ZnNbF6 (Fm-3m)

The starting structure is a calculated one from the Open Quantum Materials Database.

How was it computed?
Structure relaxed by r2SCAN in the program VASP. Relaxed separately: PBEsol (GPAW) and the machine-learned potential PET-MAD-S 1.6.

Computing times, on virtual CPUs of a shared Intel Xeon server
Method | k-points | One run
r2SCAN (VASP) | 9×9×9 | not given
r2SCAN (GPAW) | 9×9×9 | 2.1 min on 4 CPUs
PBEsol (GPAW) | 9×9×9 | 80 s on 2 CPUs
TM (VASP) | 9×9×9 | not given
rSCAN (VASP) | 9×9×9 | not given
PET-MAD-S 1.6 | n/a | under 1 s on 1 CPU
One run is the wall time to compute the 8-atom cell from scratch, at fixed geometry with those k-points, plus any analysis of its bands, orbitals and charges, which differs between methods.

A machine-learned potential finds that this structure, once disturbed, distorts and gains at least 6 meV per atom. The density of states is a broadened average over interpolated bands, and can be 20% or more from the value at the Fermi level itself. The k-mesh alone can make changes of about 3% in the density of states, so its trend here is hardly resolved. A review of the runs doubts the density of states, as the average over energy may be far from the value at the Fermi level itself, and can even change the other way.

Where are the atoms?
The crystal is cubic (Fm-3m). Its primitive cell in extended XYZ format, in Å:
8
Lattice="-2.8231 -2.8231 3.9924 -2.8231 2.8231 3.9924 -5.6461 0 0" pbc="T T T"
F -4.246 -1.4 3.992
F -7.046 1.4 3.992
F -4.246 1.4 3.992
F -7.046 -1.4 3.992
F -5.646 0 2.013
F -5.646 0 5.972
Zn 0 0 0
Nb -5.646 0 3.992

What is known of its stability?
At 0 K, PBEsol finds it unstable, with imaginary vibration at the zone centre (down to 32i cm⁻¹).

What does the calculation predict?
Property | r2SCAN | PBEsol | PET-MAD-S 1.6
Formation energy (eV/atom) | −2.932 | −2.673 | −2.941
Volume per atom (Å³) | 15.91 | 15.80 | 15.89
Bulk modulus (GPa) | n/a | 91 | 88
Density of states at E_F (states/eV per atom) | 1.86 | 1.82 | n/a
Shear modulus (GPa) | n/a | 31 | 29
Debye temperature from elasticity (K) | n/a | 390 | 378
Highest phonon at Γ (cm⁻¹) | n/a | 666 | 662

It has no band gap in r2SCAN, and the states at the Fermi level are mainly Nb d. The hybrid HSE06 in the program VASP has no result, as it failed a test of convergence.